Relaxed structures: Hf4MnCu

A uniaxial stress strained Hf4MnCu along [100]. Positive strain is tensile. The atoms and the rest of the lattice relaxed, so that the only stress is the imposed one.

Hf4MnCu (P4/mmm), -1% uniaxial strain along [100], spin-polarized, relaxed in PBEsol (GPAW):
{"group": "Pmmm", "cell": {"a": 3.122, "b": 3.16, "c": 10.724}, "sites": [["Cu", "1h", 0.5, 0.5, 0.5], ["Hf", "2q", 0, 0, 0.3395], ["Hf", "2t", 0.5, 0.5, 0.1436], ["Mn", "1a", 0, 0, 0]]}

Hf4MnCu (P4/mmm), -0.5% uniaxial strain along [100], spin-polarized, relaxed in PBEsol (GPAW):
{"group": "Pmmm", "cell": {"a": 3.138, "b": 3.157, "c": 10.7}, "sites": [["Cu", "1h", 0.5, 0.5, 0.5], ["Hf", "2q", 0, 0, 0.3395], ["Hf", "2t", 0.5, 0.5, 0.1437], ["Mn", "1a", 0, 0, 0]]}

Hf4MnCu (P4/mmm), +0.5% uniaxial strain along [100], spin-polarized, relaxed in PBEsol (GPAW):
{"group": "Pmmm", "cell": {"a": 3.15, "b": 3.169, "c": 10.655}, "sites": [["Cu", "1h", 0.5, 0.5, 0.5], ["Hf", "2q", 0, 0, 0.3396], ["Hf", "2t", 0.5, 0.5, 0.1439], ["Mn", "1a", 0, 0, 0]]}

Hf4MnCu (P4/mmm), +1% uniaxial strain along [100], spin-polarized, relaxed in PBEsol (GPAW):
{"group": "Pmmm", "cell": {"a": 3.147, "b": 3.185, "c": 10.633}, "sites": [["Cu", "1h", 0.5, 0.5, 0.5], ["Hf", "2q", 0, 0, 0.3397], ["Hf", "2t", 0.5, 0.5, 0.144], ["Mn", "1a", 0, 0, 0]]}

Hf4MnCu (P4/mmm), +1% uniaxial strain along [100], other dimensions held, spin-polarized, relaxed in PBEsol (GPAW):
{"group": "Pmmm", "cell": {"a": 3.154, "b": 3.185, "c": 10.677}, "sites": [["Cu", "1h", 0.5, 0.5, 0.5], ["Hf", "2q", 0, 0, 0.3395], ["Hf", "2t", 0.5, 0.5, 0.1438], ["Mn", "1a", 0, 0, 0]]}
